Computed properties of In6PBi2Sb3 (Cm)

In6PBi2Sb3 was derived from Ga6PAs2Sb3 (Cm; itself made from GaAs by substitution) by replacing Ga by In, then replacing As by Bi.

Method
The geometry is from r2SCAN (our DFT code, 500 eV cutoff) under symmetry constraints. Values from PBEsol (our DFT code), the machine-learned potential PET-OMat-S and N12 (VASP) follow a separate relaxation.

Computing times, on virtual CPUs of a shared Intel Xeon server
Method | k-points | One run
r2SCAN (our DFT code) | 7×4×7 | 2.8 min on 8 CPUs
r2SCAN (VASP) | 7×4×7 | not given
PBEsol (our DFT code) | 7×4×7 | 2.8 min on 6 CPUs
N12 (VASP) | 7×4×7 | not given
LAK (VASP) | 7×4×7 | not given
HSE06 (our DFT code) | 7×4×7 | 33 min on 16 CPUs
PET-OMat-S | n/a | under 1 s on 1 CPU
One run is the wall time to compute the 12-atom cell from scratch, at fixed geometry with those k-points, plus any analysis of its bands, orbitals and charges, which differs between methods.

The formation energy's elemental references include orthorhombic P. N12 is a nonseparable gradient functional of the Minnesota family, fitted to molecules and solids. The density of states is a broadened average over interpolated bands, and can be 20% or more from the value at the Fermi level itself.

Properties
Method | Formation energy (eV/atom) | Volume per atom (Å³) | Density of states within 0.4 eV of E_F (states/eV per atom)
r2SCAN | −0.174 | 34.55 | 0.07
PBEsol | −0.020 | 33.97 | 0.10
PET-OMat-S | −0.054 | 35.88 | n/a
N12 | 0.023 | 34.29 | 0.11

It has no band gap in r2SCAN. It has none in HSE06 either.

Stability
At 0 K, PET-OMat-S finds a vibration that is very soft or unstable.

Structure
The crystal is monoclinic (Cm). Its primitive cell in POSCAR format:
In6PBi2Sb3
1.0
0 -4.604 0
2.6546 0 -7.5149
9.3246 2.302 7.5268
P In Bi Sb
1 6 2 3
Direct
0.5391 0.2054 0.0782
0.0046 0.022 0.0092
0.3385 0.6693 0.677
0.6535 0.3246 0.3071
0.5044 0.4852 0.0087
0.8332 0.1715 0.6664
0.1651 0.8267 0.3302
0.7057 0.0461 0.4114
0.2083 0.5333 0.4166
0.3789 0.3746 0.7578
0.0407 0.7074 0.0814
0.8779 0.8841 0.7559